Monoclinic Ta3TiC3Si from first principles

The starting structure is that of TaC (Fm-3m), with 1/4 of the C replaced by Si and 1/4 of the Ta replaced by Ti in one ordered arrangement.

The geometry is from PBEsol (420 eV cutoff) under symmetry constraints. Values from the machine-learned potential PET-OMat-S and r2SCAN follow a separate relaxation.

Computing times, on virtual CPUs of a shared AMD EPYC server
Method | k-points | One run
PBEsol | 13×13×6 | 2.2 min on 1 CPU
r2SCAN | 13×13×6 | 90 s on 1 CPU
HSE06 | 12×12×6 | 91 s on 8 CPUs
HSE03 | 12×12×6 | 90 s on 8 CPUs
PET-OMat-S | n/a | under 1 s on 1 CPU
One run is the wall time to compute the 8-atom cell from scratch, at fixed geometry with those k-points, plus any analysis of its bands, orbitals and charges, which differs between methods.

The formation energy's elemental references include diamond-cubic C. The density of states is a broadened average over interpolated bands, and can be 20% or more from the value at the Fermi level itself.

Property | Method and value
Formation energy (eV/atom) | PBEsol gives −0.490, PET-OMat-S gives −0.445, r2SCAN gives −0.538
Volume per atom (Å³) | PBEsol gives 12.79, PET-OMat-S gives 13.43, r2SCAN gives 13.63
Bulk modulus (GPa) | PBEsol gives 168, PET-OMat-S gives 171, r2SCAN gives 140
Density of states at E_F (states/eV per atom) | PBEsol gives 0.34, r2SCAN gives 0.30

It has no band gap in PBEsol. It has none in HSE06 or HSE03 either.

At 0 K, PBEsol finds no imaginary vibration at the zone centre, though PET-OMat-S finds it unstable, with imaginary vibration in a supercell of 64 atoms (down to 29i cm⁻¹).

The crystal is monoclinic (Cm). Its primitive cell in POSCAR format:
Ta3TiC3Si
1.0
4.9699 -1.5233 -0.3166
4.9699 1.5233 -0.3166
-1.2688 0 6.8361
C Si Ti Ta
3 1 1 3
Direct
0.1367 0.1367 0.3236
0.6164 0.6164 0.9264
0.3731 0.3731 0.1299
0.8705 0.8705 0.6191
0.7514 0.7514 0.2175
0.9993 0.9993 0.0318
0.5217 0.5217 0.4172
0.2309 0.2309 0.8346